EuFe2Sb2 (I4/mmm)

This crystal was built from EuNi2Sb2 (I4/mmm) by replacing Ni by Co, then replacing Co by Fe.

How was it computed?
We optimised the atoms and lattice with plane-wave PBEsol in VASP, keeping the symmetry. We then ran BEEF-vdW (VASP) on the result. For comparison we relaxed it with the machine-learned potential MACE-MPA-0.

Computing times, on virtual CPUs of a shared Intel Xeon server
Method | k-points | One run
PBEsol (VASP) | 9×9×9 | 1.9 min on 6 CPUs
BEEF-vdW (VASP) | 9×9×9 | 33 min on 1 CPU
MACE-MPA-0 | n/a | under 1 s on 1 CPU
One run is the wall time to compute the 5-atom cell from scratch, at fixed geometry with those k-points, plus any analysis of its bands, orbitals and charges, which differs between methods.

PBEsol: Without U the 4f levels lie too near the Fermi level. BEEF-vdW: Without U the 4f levels lie too near the Fermi level. BEEF-vdW is a GGA with nonlocal correlation for dispersion forces, fitted with surface chemistry in mind. The density of states is a broadened average over interpolated bands, and can be 20% or more from the value at the Fermi level itself. Bulk EuFe2Sb2 was computed with parallel spins. At its relaxed geometry under PBEsol, one antiparallel start ends within 15 meV per magnetic atom, so the true order is left open. A review of the runs doubts the density of states from PBEsol (VASP) and BEEF-vdW (VASP), as the average over energy may be far from the value at the Fermi level itself, and can even change the other way.

Where are the atoms?
The crystal is tetragonal (I4/mmm). Its primitive cell in POSCAR format:
EuFe2Sb2
1.0
0 -4.2123 0
-4.2123 0 0
2.1061 -2.1061 -5.694
Fe Sb Eu
2 2 1
Direct
0.75 0.75 0.5
0.25 0.25 0.5
0.3702 0.6298 0.2597
0.6298 0.3702 0.7403
0 0 0

What does the calculation predict?
Property | PBEsol | MACE-MPA-0 | BEEF-vdW
Formation energy (eV/atom) | −0.276 | −0.225 | n/a
Spin moment per atom (μB) | 2.19 | n/a | 2.23
Volume per atom (Å³) | 20.21 | 21.29 | n/a
Bulk modulus (GPa) | n/a | 44 | n/a
Density of states at E_F (states/eV per atom) | 1.64 | n/a | 1.14

It has no band gap in PBEsol, and the states at the Fermi level are mainly Eu f and Fe d.

What is known of its stability?
At 0 K, MACE-MPA-0 finds a vibration that is very soft or unstable.